Computed properties of SrPbTiRuO6 (P4mm)

This crystal was derived from Sr2TiRuO6 (P4/mmm; itself made from SrTiO3 by substitution) by making a 1 + 1 superlattice of Sr and Ba (001) planes, then replacing Ba by Pb.

We optimised the atoms and lattice with plane-wave PBE in VASP, keeping the symmetry. For comparison we relaxed it with the machine-learned potential MACE-MPA-0.

Computing times, on virtual CPUs of a shared server
Method | k-points | One run
PBE (VASP) | 7×7×4 | 3.7 min on 2 CPUs
LAK (VASP) | 7×7×4 | 6.1 min on 4 CPUs
MACE-MPA-0 | n/a | under 1 s on 1 CPU
One run is the wall time to compute the 10-atom cell from scratch, at fixed geometry with those k-points, plus any analysis of its bands, orbitals and charges, which differs between methods.

A machine-learned potential finds that this structure, once disturbed, distorts and gains at least 9 meV per atom. The density of states is a broadened average over interpolated bands, and can be 20% or more from the value at the Fermi level itself. In a related crystal, the spin moment per atom still moved on a denser k-mesh. PBE often misses the gap of magnetic compounds like this one. Bulk SrPbTiRuO6 was computed with parallel spins. At its relaxed geometry under PBE, one antiparallel start ends within 15 meV per magnetic atom, so the true order is left open.

The crystal is tetragonal (P4mm). Its primitive cell in JSON:
{"lattice_angstrom": [[0.0, -2.7835, 2.7835], [0.0, 2.7835, 2.7835], [-8.0082, 0.0, 0.0]], "species": ["O", "O", "O", "O", "O", "O", "Ti", "Pb", "Sr", "Ru"], "fractional": [[0.5, 0.5, 0.7522], [0.5, 0.0, 0.4907], [0.0, 0.5, 0.4907], [0.5, 0.5, 0.243], [0.5, 0.0, 0.0017], [0.0, 0.5, 0.0017], [0.5, 0.5, 0.0041], [0.0, 0.0, 0.7648], [0.0, 0.0, 0.2523], [0.5, 0.5, 0.4989]]}

Formation energy (eV/atom): PBE gives −2.062, MACE-MPA-0 gives −2.183
Spin moment per atom (μB): PBE gives 0.01
Volume per atom (Å³): PBE gives 12.41, MACE-MPA-0 gives 12.57
Density of states at E_F (states/eV per atom): PBE gives 0.37

It has no band gap in PBE, and the states at the Fermi level are mainly Ru d and O p. LAK in the program VASP disagrees on the density of states at E_F, giving 0.11 states/eV per atom.

At 0 K, MACE-MPA-0 finds it unstable, with imaginary vibration at the zone centre (down to 63i cm⁻¹).